Relaxed structures: Ag13In2

Films of Ag13In2 were cut with (100) or (110) faces. Each has the bulk's composition, and bare surfaces. Indices refer to the conventional cell of the ordered crystal (P-1). On the cubic axes of the simpler crystal in which Ag and In aren't told apart, (100) is of the type {532} and (110) is of the type {511}. The in-plane lattice was held at the bulk's, and all atoms relaxed.

Ag13In2 (P-1), relaxed in PBEsol:
{"group": "P-1", "cell": {"a": 5.041, "b": 7.113, "c": 7.679, "alpha": 71.01, "beta": 83.79, "gamma": 89.26}, "sites": [["Ag", "1a", 0, 0, 0], ["Ag", "2i", 0.1364, 0.2679, 0.1982], ["Ag", "2i", 0.2008, 0.4035, 0.8046], ["Ag", "2i", 0.2714, 0.5333, 0.397], ["Ag", "2i", 0.3339, 0.6667, 0.9992], ["Ag", "2i", 0.3965, 0.7987, 0.6009], ["Ag", "2i", 0.4655, 0.9339, 0.1962], ["In", "2i", 0.0721, 0.1409, 0.6048]]}

Ag13In2 (P-1), relaxed in r2SCAN+SOC:
{"group": "P-1", "cell": {"a": 5.109, "b": 7.19, "c": 7.756, "alpha": 70.96, "beta": 83.77, "gamma": 89.09}, "sites": [["Ag", "1a", 0, 0, 0], ["Ag", "2i", 0.1365, 0.2683, 0.1982], ["Ag", "2i", 0.2011, 0.4029, 0.805], ["Ag", "2i", 0.2709, 0.533, 0.3972], ["Ag", "2i", 0.3339, 0.6663, 0.9989], ["Ag", "2i", 0.397, 0.7981, 0.6008], ["Ag", "2i", 0.4654, 0.9335, 0.1962], ["In", "2i", 0.0718, 0.1399, 0.6047]]}

The (100) surface of Ag13In2 (P-1), 9.9 Å film, relaxed in r2SCAN:
30
Lattice="7.1918 -0.0736 0 -2.4572 7.3605 0 0 0 22.5562" pbc="T T F"
Ag 4.725 6.195 6.559
Ag 4.709 3.318 6.891
Ag 4.856 0.423 7.179
Ag 2.383 4.895 7.391
Ag 2.462 1.894 7.737
Ag 0.025 6.421 8.017
In 0.101 3.457 8.136
Ag 0.079 0.672 8.732
In 4.795 5.085 9.164
Ag 4.842 2.123 9.48
Ag 2.37 6.612 9.811
Ag 2.414 3.666 10.104
Ag 2.432 0.757 10.435
Ag 0.024 5.222 10.733
Ag 0.03 2.314 11.063
Ag 4.746 6.761 11.494
Ag 4.753 3.853 11.823
Ag 4.802 0.957 12.121
Ag 2.363 5.408 12.452
Ag 2.407 2.462 12.745
Ag -0.065 6.952 13.076
In -0.018 3.989 13.392
Ag -0.037 1.116 13.824
In 4.675 5.617 14.42
Ag 4.752 2.653 14.539
Ag 2.315 7.18 14.819
Ag 2.393 4.18 15.165
Ag 2.378 1.291 15.377
Ag 0.068 5.756 15.665
Ag 0.052 2.879 15.997

The (100) surface of Ag13In2 (P-1), 9.9 Å film, relaxed in PBEsol:
30
Lattice="7.1125 -0.068 0 -2.4252 7.2864 0 0 0 22.5562" pbc="T T F"
Ag 4.69 6.127 6.612
Ag 4.666 3.289 6.939
Ag 4.811 0.42 7.23
Ag 2.366 4.851 7.449
Ag 2.443 1.881 7.789
Ag 0.025 6.356 8.06
In 0.103 3.421 8.171
Ag 0.077 0.662 8.761
In 4.729 5.035 9.197
Ag 4.787 2.104 9.5
Ag 2.341 6.549 9.828
Ag 2.38 3.63 10.12
Ag 2.4 0.751 10.445
Ag 0.019 5.172 10.737
Ag 0.027 2.29 11.068
Ag 4.704 6.698 11.489
Ag 4.711 3.816 11.819
Ag 4.755 0.951 12.111
Ag 2.35 5.359 12.436
Ag 2.389 2.44 12.729
Ag -0.057 6.884 13.056
In 0.001 3.953 13.359
Ag -0.034 1.108 13.796
In 4.627 5.567 14.385
Ag 4.705 2.632 14.496
Ag 2.287 7.107 14.767
Ag 2.364 4.137 15.107
Ag 2.344 1.282 15.326
Ag 0.064 5.699 15.617
Ag 0.04 2.861 15.944

The (110) surface of Ag13In2 (P-1), 7.8 Å film, relaxed in r2SCAN:
30
Lattice="8.7565 -0.0906 0 -1.5097 7.6113 0 0 0 20.0923" pbc="T T F"
Ag 2.843 6.616 6.587
Ag 5.734 6.626 6.601
Ag -0.127 6.692 6.569
In 2.96 3.731 6.927
Ag 5.813 3.839 7.302
Ag -0.048 3.862 7.296
Ag -0.061 1.109 8.006
Ag 2.871 1.085 7.952
Ag 5.792 1.065 7.975
Ag 7.21 5.808 8.864
In 1.365 5.864 8.884
Ag 4.31 5.854 8.9
Ag 7.237 2.942 9.629
Ag 1.409 3 9.63
Ag 4.305 2.971 9.625
Ag 7.236 0.239 10.462
Ag 1.407 0.297 10.463
Ag 4.34 0.269 10.467
Ag -0.075 5.043 11.228
Ag 2.824 4.997 11.192
In 5.769 4.987 11.209
Ag -0.051 2.221 12.086
Ag 2.852 2.174 12.117
Ag 5.773 2.154 12.14
Ag 1.321 7.012 12.79
Ag 7.183 6.989 12.796
In 4.174 7.119 13.165
Ag 1.401 4.225 13.492
Ag 4.292 4.235 13.505
Ag 7.262 4.158 13.523

The (110) surface of Ag13In2 (P-1), 7.8 Å film, relaxed in PBEsol:
30
Lattice="8.6646 -0.0847 0 -1.4895 7.5334 0 0 0 20.0923" pbc="T T F"
Ag -0.118 6.621 6.605
Ag 2.809 6.556 6.626
Ag 5.673 6.561 6.644
In 2.929 3.706 6.984
Ag -0.039 3.832 7.332
Ag 5.755 3.807 7.345
Ag -0.055 1.098 8.031
Ag 2.839 1.077 7.982
Ag 5.729 1.056 8.013
In 1.347 5.816 8.906
Ag 4.262 5.793 8.91
Ag 7.137 5.761 8.878
Ag 4.263 2.945 9.636
Ag 7.17 2.918 9.633
Ag 1.398 2.974 9.639
Ag 7.157 0.238 10.453
Ag 1.385 0.293 10.459
Ag 4.293 0.266 10.456
In 5.719 4.929 11.186
Ag -0.071 4.983 11.214
Ag 2.804 4.952 11.182
Ag 5.717 2.134 12.11
Ag -0.054 2.198 12.062
Ag 2.826 2.156 12.079
Ag 1.311 6.938 12.747
Ag 7.105 6.913 12.761
In 4.137 7.039 13.109
Ag 1.393 4.184 13.448
Ag 7.184 4.124 13.487
Ag 4.257 4.189 13.467

The (110) surface of Ag13In2 (P-1), 7.8 Å film, relaxed in r2SCAN+SOC:
30
Lattice="8.7528 -0.0902 0 -1.5087 7.607 0 0 0 20.0923" pbc="T T F"
Ag 2.842 6.61 6.59
Ag 5.732 6.623 6.603
Ag -0.127 6.689 6.572
In 2.958 3.729 6.931
Ag 5.81 3.837 7.303
Ag -0.049 3.861 7.298
Ag -0.062 1.109 8.007
Ag 2.87 1.084 7.952
Ag 5.79 1.065 7.976
Ag 7.207 5.805 8.865
In 1.365 5.86 8.884
Ag 4.309 5.851 8.901
Ag 7.234 2.941 9.629
Ag 1.408 2.998 9.63
Ag 4.303 2.969 9.625
Ag 7.233 0.24 10.463
Ag 1.407 0.297 10.463
Ag 4.338 0.268 10.467
Ag -0.075 5.04 11.227
Ag 2.823 4.994 11.191
In 5.767 4.985 11.209
Ag -0.05 2.22 12.085
Ag 2.851 2.173 12.116
Ag 5.771 2.154 12.14
Ag 1.322 7.008 12.79
Ag 7.181 6.984 12.795
In 4.174 7.116 13.161
Ag 1.4 4.222 13.489
Ag 4.29 4.235 13.502
Ag 7.259 4.155 13.52
